Relaxed structures: BiNbO4

Biaxial strain was applied to BiNbO4 in the (010) plane. Positive strain is tensile. The atoms and the rest of the lattice relaxed, so that the only stress is the imposed one.

BiNbO4 (P-1), relaxed in r2SCAN (VASP):
{"group": "P-1", "cell": {"a": 5.549, "b": 7.655, "c": 7.94, "alpha": 102.23, "beta": 90.22, "gamma": 92.88}, "sites": [["Bi", "2i", 0.216, 0.1678, 0.8759], ["Bi", "2i", 0.2649, 0.1219, 0.375], ["Nb", "2i", 0.2556, 0.6754, 0.8215], ["Nb", "2i", 0.2769, 0.6547, 0.3208], ["O", "2i", 0.0395, 0.8443, 0.355], ["O", "2i", 0.0589, 0.8937, 0.8237], ["O", "2i", 0.0624, 0.4532, 0.2828], ["O", "2i", 0.1999, 0.6708, 0.0495], ["O", "2i", 0.3451, 0.68, 0.5533], ["O", "2i", 0.4211, 0.4483, 0.7728], ["O", "2i", 0.4597, 0.1698, 0.1374], ["O", "2i", 0.4928, 0.1044, 0.6772]]}

BiNbO4 (P-1), -1% biaxial strain in the (010) plane, relaxed in r2SCAN (VASP):
{"group": "P-1", "cell": {"a": 5.492, "b": 7.694, "c": 7.861, "alpha": 101.71, "beta": 90.24, "gamma": 92.64}, "sites": [["Bi", "2i", 0.2139, 0.1658, 0.8787], ["Bi", "2i", 0.2656, 0.1212, 0.3785], ["Nb", "2i", 0.2538, 0.6742, 0.82], ["Nb", "2i", 0.2767, 0.6534, 0.3196], ["O", "2i", 0.0385, 0.8425, 0.3586], ["O", "2i", 0.0555, 0.893, 0.8242], ["O", "2i", 0.0667, 0.4505, 0.2866], ["O", "2i", 0.1932, 0.6697, 0.0511], ["O", "2i", 0.35, 0.6783, 0.5544], ["O", "2i", 0.418, 0.4472, 0.7767], ["O", "2i", 0.4635, 0.1702, 0.1361], ["O", "2i", 0.4919, 0.1056, 0.6764]]}

BiNbO4 (P-1), -1% biaxial strain in the (010) plane, relaxed in PBEsol (GPAW):
{"group": "P-1", "cell": {"a": 5.456, "b": 7.657, "c": 7.792, "alpha": 101.29, "beta": 90.12, "gamma": 92.59}, "sites": [["Bi", "2i", 0.2115, 0.1657, 0.8804], ["Bi", "2i", 0.266, 0.1221, 0.3809], ["Nb", "2i", 0.252, 0.6728, 0.8208], ["Nb", "2i", 0.2779, 0.6526, 0.3205], ["O", "2i", 0.0388, 0.8417, 0.3616], ["O", "2i", 0.052, 0.8913, 0.8247], ["O", "2i", 0.0685, 0.4497, 0.2894], ["O", "2i", 0.1868, 0.6676, 0.0523], ["O", "2i", 0.3537, 0.6755, 0.5552], ["O", "2i", 0.4161, 0.4452, 0.7801], ["O", "2i", 0.4666, 0.1716, 0.1343], ["O", "2i", 0.4915, 0.1065, 0.6756]]}

BiNbO4 (P-1), -0.5% biaxial strain in the (010) plane, relaxed in r2SCAN (VASP):
{"group": "P-1", "cell": {"a": 5.52, "b": 7.674, "c": 7.901, "alpha": 101.97, "beta": 90.23, "gamma": 92.75}, "sites": [["Bi", "2i", 0.2149, 0.1669, 0.8772], ["Bi", "2i", 0.2653, 0.1215, 0.3768], ["Nb", "2i", 0.2547, 0.675, 0.8209], ["Nb", "2i", 0.2768, 0.6539, 0.3203], ["O", "2i", 0.039, 0.8433, 0.3569], ["O", "2i", 0.0572, 0.8935, 0.8239], ["O", "2i", 0.0645, 0.4518, 0.2846], ["O", "2i", 0.1964, 0.6704, 0.0504], ["O", "2i", 0.3477, 0.679, 0.5538], ["O", "2i", 0.4196, 0.4479, 0.7749], ["O", "2i", 0.4616, 0.17, 0.1368], ["O", "2i", 0.4922, 0.105, 0.6766]]}

BiNbO4 (P-1), -0.5% biaxial strain in the (010) plane, relaxed in PBEsol (GPAW):
{"group": "P-1", "cell": {"a": 5.483, "b": 7.637, "c": 7.832, "alpha": 101.61, "beta": 90.12, "gamma": 92.73}, "sites": [["Bi", "2i", 0.2123, 0.1673, 0.8791], ["Bi", "2i", 0.2655, 0.1219, 0.3796], ["Nb", "2i", 0.2533, 0.6742, 0.8216], ["Nb", "2i", 0.2782, 0.653, 0.321], ["O", "2i", 0.0396, 0.8428, 0.36], ["O", "2i", 0.0541, 0.8919, 0.8244], ["O", "2i", 0.0663, 0.4511, 0.2873], ["O", "2i", 0.1909, 0.6688, 0.0516], ["O", "2i", 0.3511, 0.6766, 0.5547], ["O", "2i", 0.4175, 0.4461, 0.778], ["O", "2i", 0.464, 0.1711, 0.1349], ["O", "2i", 0.491, 0.1058, 0.6755]]}

BiNbO4 (P-1), +0.5% biaxial strain in the (010) plane, relaxed in r2SCAN (VASP):
{"group": "P-1", "cell": {"a": 5.576, "b": 7.635, "c": 7.981, "alpha": 102.45, "beta": 90.23, "gamma": 92.98}, "sites": [["Bi", "2i", 0.2173, 0.1688, 0.8742], ["Bi", "2i", 0.2645, 0.1224, 0.3728], ["Nb", "2i", 0.256, 0.6757, 0.8222], ["Nb", "2i", 0.277, 0.6553, 0.3216], ["O", "2i", 0.0399, 0.8448, 0.3533], ["O", "2i", 0.0605, 0.894, 0.8233], ["O", "2i", 0.0608, 0.4543, 0.2813], ["O", "2i", 0.2025, 0.6708, 0.0485], ["O", "2i", 0.3431, 0.6806, 0.5527], ["O", "2i", 0.4222, 0.4486, 0.771], ["O", "2i", 0.4584, 0.17, 0.1379], ["O", "2i", 0.4939, 0.1039, 0.6779]]}

BiNbO4 (P-1), +0.5% biaxial strain in the (010) plane, relaxed in PBEsol (GPAW):
{"group": "P-1", "cell": {"a": 5.539, "b": 7.598, "c": 7.911, "alpha": 102.15, "beta": 90.12, "gamma": 92.97}, "sites": [["Bi", "2i", 0.2143, 0.1699, 0.8758], ["Bi", "2i", 0.2647, 0.1225, 0.3761], ["Nb", "2i", 0.2551, 0.676, 0.823], ["Nb", "2i", 0.2786, 0.6541, 0.3221], ["O", "2i", 0.0405, 0.8444, 0.3568], ["O", "2i", 0.0578, 0.8929, 0.8234], ["O", "2i", 0.0624, 0.4537, 0.2834], ["O", "2i", 0.1977, 0.6703, 0.0499], ["O", "2i", 0.3464, 0.6782, 0.5535], ["O", "2i", 0.42, 0.4471, 0.7741], ["O", "2i", 0.4598, 0.1708, 0.1361], ["O", "2i", 0.492, 0.1045, 0.6763]]}

BiNbO4 (P-1), +1% biaxial strain in the (010) plane, relaxed in r2SCAN (VASP):
{"group": "P-1", "cell": {"a": 5.603, "b": 7.617, "c": 8.021, "alpha": 102.67, "beta": 90.23, "gamma": 93.1}, "sites": [["Bi", "2i", 0.2185, 0.1697, 0.8725], ["Bi", "2i", 0.264, 0.123, 0.3706], ["Nb", "2i", 0.2566, 0.6759, 0.8228], ["Nb", "2i", 0.2772, 0.656, 0.3222], ["O", "2i", 0.0405, 0.8456, 0.3516], ["O", "2i", 0.0591, 0.4556, 0.2799], ["O", "2i", 0.0622, 0.8941, 0.823], ["O", "2i", 0.2052, 0.6708, 0.0474], ["O", "2i", 0.3411, 0.6812, 0.5521], ["O", "2i", 0.4233, 0.4487, 0.7691], ["O", "2i", 0.457, 0.1701, 0.1383], ["O", "2i", 0.4949, 0.1033, 0.6786]]}

BiNbO4 (P-1), +1% biaxial strain in the (010) plane, relaxed in PBEsol (GPAW):
{"group": "P-1", "cell": {"a": 5.566, "b": 7.579, "c": 7.95, "alpha": 102.4, "beta": 90.12, "gamma": 93.09}, "sites": [["Bi", "2i", 0.2155, 0.171, 0.8741], ["Bi", "2i", 0.2642, 0.123, 0.374], ["Nb", "2i", 0.2558, 0.6764, 0.8236], ["Nb", "2i", 0.2787, 0.6547, 0.3226], ["O", "2i", 0.041, 0.8451, 0.3552], ["O", "2i", 0.0595, 0.8931, 0.823], ["O", "2i", 0.0607, 0.4551, 0.2817], ["O", "2i", 0.2005, 0.6705, 0.0489], ["O", "2i", 0.3443, 0.6789, 0.5529], ["O", "2i", 0.4211, 0.4474, 0.7722], ["O", "2i", 0.4582, 0.1708, 0.1366], ["O", "2i", 0.4929, 0.1039, 0.677]]}

BiNbO4 (P-1), +1% biaxial strain in the (010) plane, other dimensions held, relaxed in r2SCAN (VASP):
{"group": "P-1", "cell": {"a": 5.603, "b": 7.658, "c": 8.021, "alpha": 102.32, "beta": 90.23, "gamma": 92.88}, "sites": [["Bi", "2i", 0.2166, 0.1664, 0.8717], ["Bi", "2i", 0.2656, 0.122, 0.3707], ["Nb", "2i", 0.256, 0.6743, 0.8222], ["Nb", "2i", 0.2769, 0.6553, 0.3214], ["O", "2i", 0.0408, 0.8452, 0.351], ["O", "2i", 0.0594, 0.4565, 0.2803], ["O", "2i", 0.0604, 0.8928, 0.822], ["O", "2i", 0.2032, 0.671, 0.047], ["O", "2i", 0.3411, 0.6805, 0.5511], ["O", "2i", 0.4236, 0.4488, 0.7705], ["O", "2i", 0.4597, 0.1717, 0.1397], ["O", "2i", 0.4949, 0.1041, 0.6788]]}

BiNbO4 (P-1), +1% biaxial strain in the (010) plane, other dimensions held, relaxed in PBEsol (GPAW):
{"group": "P-1", "cell": {"a": 5.566, "b": 7.621, "c": 7.951, "alpha": 102.01, "beta": 90.12, "gamma": 92.89}, "sites": [["Bi", "2i", 0.214, 0.1676, 0.8733], ["Bi", "2i", 0.2654, 0.1222, 0.3735], ["Nb", "2i", 0.2551, 0.6743, 0.823], ["Nb", "2i", 0.2782, 0.6544, 0.3221], ["O", "2i", 0.0411, 0.8448, 0.3546], ["O", "2i", 0.0579, 0.8916, 0.8222], ["O", "2i", 0.0609, 0.4561, 0.2823], ["O", "2i", 0.1984, 0.6703, 0.0484], ["O", "2i", 0.3442, 0.6783, 0.552], ["O", "2i", 0.4214, 0.4472, 0.7734], ["O", "2i", 0.4607, 0.1728, 0.1378], ["O", "2i", 0.4937, 0.1047, 0.6777]]}
